Trigonal TaNbCN from first principles

This crystal was derived from TaNbN2 (P321; itself made from TaN by substitution) by making a 2 + 2 superlattice of N and C (0001) planes.

The geometry is from PBEsol (GPAW, 850 eV cutoff) under symmetry constraints. Single-point runs followed with r2SCAN+rVV10 (VASP). Values from the machine-learned potential PET-MAD-S 1.6 follow a separate relaxation.

Computing times, on virtual CPUs of a shared server
Method | k-points | One run
PBEsol (GPAW) | 7×7×3 | 6.5 min on 8 CPUs
r2SCAN+rVV10 (VASP) | 7×7×3 | not given
PET-MAD-S 1.6 | n/a | under 1 s on 1 CPU
One run is the wall time to compute the 24-atom cell from scratch, at fixed geometry with those k-points, plus any analysis of its bands, orbitals and charges, which differs between methods.

The density of states is a broadened average over interpolated bands, and can be 20% or more from the value at the Fermi level itself. The formation energy's elemental references include diamond-cubic C.

The crystal is trigonal (P3). Its primitive cell in extended XYZ format, in Å:
24
Lattice="5.2244 0 0 -2.6122 4.5245 0 0 0 11.7459" pbc="T T T"
C 4.172 1.822 11.709
C 2.104 0 11.709
C 1.56 2.702 11.709
C 4.17 1.827 2.972
C 2.109 0 2.972
C 1.558 2.698 2.972
N -1.015 1.76 5.918
N -0.581 4.523 5.918
N 1.596 2.766 5.918
N -1.018 1.765 8.767
N -0.574 4.523 8.767
N 1.592 2.76 8.767
Nb 2.612 1.508 1.469
Nb 2.612 1.508 7.346
Nb 0 0 2.982
Nb 0 0 8.78
Nb 0 3.016 4.409
Nb 0 3.016 10.269
Ta 0 0 11.7
Ta 0 0 5.9
Ta 0 3.016 1.469
Ta 0 3.016 7.346
Ta 2.612 1.508 4.414
Ta 2.612 1.508 10.264

Formation energy (eV/atom): PBEsol gives −0.774, PET-MAD-S 1.6 gives −0.819
Volume per atom (Å³): PBEsol gives 11.57, PET-MAD-S 1.6 gives 11.85
Bulk modulus (GPa): PET-MAD-S 1.6 gives 268
Density of states within 0.4 eV of E_F (states/eV per atom): PBEsol gives 0.33, r2SCAN+rVV10 gives 0.29

It has no band gap in PBEsol, and the states at the Fermi level are mainly Nb d and Ta d.

At 0 K, PET-MAD-S 1.6 finds no imaginary vibration at the zone centre.